Relaxed structures: AgAlS2

In AgAlS2, one S atom in 18 (4-fold site) was replaced by C or Sn. All runs used one cell of 36 atoms, in which the atoms and the lattice relaxed.

AgAlS2 (P3m1), relaxed in optPBE-vdW (VASP):
{"group": "P3m1", "cell": {"a": 3.545, "c": 6.942}, "sites": [["Ag", "1a", 0, 0, 0.0034], ["Al", "1c", "2/3", "1/3", 0.5364], ["S", "1a", 0, 0, 0.3564], ["S", "1b", "1/3", "2/3", 0.7388]]}

AgAlS2 (P3m1), relaxed in r2SCAN+D3(BJ)-ATM (our DFT code):
{"group": "P3m1", "cell": {"a": 3.5, "c": 6.83}, "sites": [["Ag", "1a", 0, 0, 0.9981], ["Al", "1c", "2/3", "1/3", 0.4632], ["S", "1a", 0, 0, 0.6447], ["S", "1b", "1/3", "2/3", 0.2589]]}

C substituting for S (4-fold site) in AgAlS2 (P3m1), 1 in 18, spin-polarized, relaxed in r2SCAN (our DFT code):
{"group": "R3m", "cell": {"a": 10.5, "c": 20.573}, "sites": [["Ag", "3a", 0, 0, 0.0023], ["Ag", "3a", 0, 0, 0.2984], ["Ag", "3a", 0, 0, 0.6702], ["Ag", "18c", 0.0058, 0.297, 0.3324], ["Al", "9b", 0.2128, 0.1064, 0.1549], ["Al", "9b", 0.2163, 0.1081, 0.8212], ["Al", "9b", 0.221, 0.442, 0.1597], ["C", "3a", 0, 0, 0.1913], ["S", "3a", 0, 0, 0.5526], ["S", "3a", 0, 0, 0.8849], ["S", "9b", 0.1048, 0.5524, 0.7505], ["S", "9b", 0.1094, 0.5547, 0.4211], ["S", "9b", 0.1107, 0.2213, 0.4262], ["S", "18c", 0.0036, 0.3347, 0.8834]]}

C substituting for S (4-fold site) in AgAlS2 (P3m1), 1 in 18, spin-polarized, relaxed in PBEsol (our DFT code):
{"group": "R3m", "cell": {"a": 10.438, "c": 20.134}, "sites": [["Ag", "3a", 0, 0, 0.0014], ["Ag", "3a", 0, 0, 0.3094], ["Ag", "3a", 0, 0, 0.6694], ["Ag", "18c", 0.0018, 0.3297, 0.3346], ["Al", "9b", 0.2061, 0.103, 0.1615], ["Al", "9b", 0.221, 0.1105, 0.8198], ["Al", "9b", 0.2222, 0.1111, 0.4884], ["C", "3a", 0, 0, 0.203], ["S", "3a", 0, 0, 0.5503], ["S", "3a", 0, 0, 0.8831], ["S", "9b", 0.1074, 0.5537, 0.4192], ["S", "9b", 0.1095, 0.5548, 0.7507], ["S", "9b", 0.1096, 0.2192, 0.4174], ["S", "18c", 0.0002, 0.3328, 0.5499]]}

C substituting for S (4-fold site) in AgAlS2 (P3m1), 1 in 18, spin-polarized, relaxed in optPBE-vdW (VASP):
{"group": "R3m", "cell": {"a": 10.587, "c": 20.838}, "sites": [["Ag", "3a", 0, 0, 0.0019], ["Ag", "3a", 0, 0, 0.2966], ["Ag", "3a", 0, 0, 0.6698], ["Ag", "18c", 0.0056, 0.2968, 0.332], ["Al", "9b", 0.2124, 0.1062, 0.1552], ["Al", "9b", 0.216, 0.108, 0.8211], ["Al", "9b", 0.2208, 0.4416, 0.16], ["C", "3a", 0, 0, 0.1906], ["S", "3a", 0, 0, 0.5523], ["S", "3a", 0, 0, 0.8849], ["S", "9b", 0.1043, 0.5521, 0.7507], ["S", "9b", 0.1094, 0.5547, 0.422], ["S", "9b", 0.111, 0.2219, 0.4268], ["S", "18c", 0.0035, 0.3346, 0.8832]]}

C substituting for S (4-fold site) in AgAlS2 (P3m1), 1 in 18, spin-polarized, relaxed in r2SCAN+D3(BJ)-ATM (our DFT code):
{"group": "R3m", "cell": {"a": 10.445, "c": 20.481}, "sites": [["Ag", "3a", 0, 0, 0.0018], ["Ag", "3a", 0, 0, 0.301], ["Ag", "3a", 0, 0, 0.6699], ["Ag", "18c", 0.0063, 0.3026, 0.3327], ["Al", "9b", 0.212, 0.106, 0.1556], ["Al", "9b", 0.2171, 0.1086, 0.8208], ["Al", "9b", 0.2211, 0.4421, 0.1592], ["C", "3a", 0, 0, 0.1933], ["S", "3a", 0, 0, 0.5523], ["S", "3a", 0, 0, 0.8844], ["S", "9b", 0.1057, 0.5529, 0.7507], ["S", "9b", 0.1086, 0.5543, 0.4204], ["S", "9b", 0.1102, 0.2204, 0.4252], ["S", "18c", 0.003, 0.3342, 0.8834]]}

Sn substituting for S (4-fold site) in AgAlS2 (P3m1), 1 in 18, spin-polarized, relaxed in r2SCAN (our DFT code):
{"group": "R3m", "cell": {"a": 10.623, "c": 20.95}, "sites": [["Ag", "3a", 0, 0, 0.0014], ["Ag", "3a", 0, 0, 0.3478], ["Ag", "3a", 0, 0, 0.6656], ["Ag", "18c", 0.0509, 0.3827, 0.995], ["Al", "9b", 0.2147, 0.4294, 0.8102], ["Al", "9b", 0.2154, 0.1077, 0.8224], ["Al", "9b", 0.2209, 0.4417, 0.1589], ["S", "3a", 0, 0, 0.55], ["S", "3a", 0, 0, 0.8848], ["S", "9b", 0.1062, 0.5531, 0.7501], ["S", "9b", 0.1069, 0.2139, 0.7529], ["S", "9b", 0.1074, 0.5537, 0.0942], ["S", "18c", 0.0002, 0.3358, 0.5473], ["Sn", "3a", 0, 0, 0.2253]]}

Sn substituting for S (4-fold site) in AgAlS2 (P3m1), 1 in 18, spin-polarized, relaxed in PBEsol (our DFT code) (doubtful):
{"group": "R3m", "cell": {"a": 10.544, "c": 20.7}, "sites": [["Ag", "3a", 0, 0, 0.0034], ["Ag", "3a", 0, 0, 0.3498], ["Ag", "3a", 0, 0, 0.6664], ["Ag", "18c", 0.0565, 0.3891, 0.995], ["Al", "9b", 0.2134, 0.1067, 0.8227], ["Al", "9b", 0.2152, 0.4303, 0.8087], ["Al", "9b", 0.2207, 0.4413, 0.1594], ["S", "3a", 0, 0, 0.5513], ["S", "3a", 0, 0, 0.8873], ["S", "9b", 0.1041, 0.552, 0.7474], ["S", "9b", 0.1061, 0.2122, 0.7515], ["S", "9b", 0.1066, 0.5533, 0.0942], ["S", "18c", 0.0042, 0.334, 0.8815], ["Sn", "3a", 0, 0, 0.226]]}

Sn substituting for S (4-fold site) in AgAlS2 (P3m1), 1 in 18, spin-polarized, relaxed in optPBE-vdW (VASP) (doubtful):
{"group": "R3m", "cell": {"a": 10.693, "c": 21.277}, "sites": [["Ag", "3a", 0, 0, 0.0007], ["Ag", "3a", 0, 0, 0.3473], ["Ag", "3a", 0, 0, 0.6647], ["Ag", "18c", 0.0507, 0.3829, 0.9947], ["Al", "9b", 0.2149, 0.4299, 0.8099], ["Al", "9b", 0.215, 0.1075, 0.8224], ["Al", "9b", 0.2209, 0.4418, 0.1591], ["S", "3a", 0, 0, 0.5498], ["S", "3a", 0, 0, 0.8847], ["S", "9b", 0.1059, 0.5529, 0.7505], ["S", "9b", 0.1067, 0.2134, 0.7536], ["S", "9b", 0.1073, 0.5536, 0.0948], ["S", "18c", 0.0002, 0.3358, 0.5473], ["Sn", "3a", 0, 0, 0.2254]]}

Sn substituting for S (4-fold site) in AgAlS2 (P3m1), 1 in 18, spin-polarized, relaxed in r2SCAN+D3(BJ)-ATM (our DFT code):
{"group": "R3m", "cell": {"a": 10.566, "c": 20.874}, "sites": [["Ag", "3a", 0, 0, 0.0011], ["Ag", "3a", 0, 0, 0.348], ["Ag", "3a", 0, 0, 0.6654], ["Ag", "18c", 0.0486, 0.3805, 0.9954], ["Al", "9b", 0.2149, 0.4299, 0.8104], ["Al", "9b", 0.2157, 0.1078, 0.8221], ["Al", "9b", 0.2209, 0.4417, 0.1589], ["S", "3a", 0, 0, 0.5502], ["S", "3a", 0, 0, 0.8846], ["S", "9b", 0.1064, 0.5532, 0.75], ["S", "9b", 0.1073, 0.2145, 0.7522], ["S", "9b", 0.1074, 0.5537, 0.094], ["S", "18c", 0.0003, 0.336, 0.5475], ["Sn", "3a", 0, 0, 0.2257]]}
